Crystal record: Na2TaNbP4 (C2/m)

Na2TaNbP4 was derived from Na2TaNbN4 (C2/m; itself made from NaTaN2 by substitution) by replacing N by P.

VASP relaxed the cell in PBE, with PBE PAW potentials (Na_pv, P, Nb_sv, Ta_pv), a 520 eV cutoff, Gaussian smearing of 0.1 eV. A copy was also relaxed with the machine-learned potential PET-OMat-S.

Computing times, on virtual CPUs of a shared server
Method | k-points | One run
PBE (VASP) | 10×10×6 | 3.8 min on 8 CPUs
PET-OMat-S | n/a | under 1 s on 1 CPU
One run is the wall time to compute the 8-atom cell from scratch, at fixed geometry with those k-points, plus any analysis of its bands, orbitals and charges, which differs between methods.

The density of states is a broadened average over interpolated bands, and can be 20% or more from the value at the Fermi level itself. The formation energy's elemental references include orthorhombic P.

The crystal is monoclinic (C2/m). Its primitive cell in POSCAR format:
Na2TaNbP4
1.0
7.3818 -1.7549 0.1955
7.3818 1.7549 0.1955
-0.9277 0 5.9152
P Na Nb Ta
4 2 1 1
Direct
0.1058 0.1058 0.3693
0.3941 0.3941 0.1333
0.6059 0.6059 0.8667
0.8942 0.8942 0.6307
0.7494 0.7494 0.2495
0.2506 0.2506 0.7505
0 0 0
0.5 0.5 0.5

At 0 K, PET-OMat-S finds no imaginary vibration in a supercell of 64 atoms.

Formation energy (eV/atom): PBE gives −0.516, PET-OMat-S gives −0.502
Volume per atom (Å³): PBE gives 19.24, PET-OMat-S gives 19.46
Bulk modulus (GPa): PET-OMat-S gives 57
Density of states at E_F (states/eV per atom): PBE gives 0.35

It has no band gap in PBE, and the states at the Fermi level are mainly P p, Nb d and Ta d.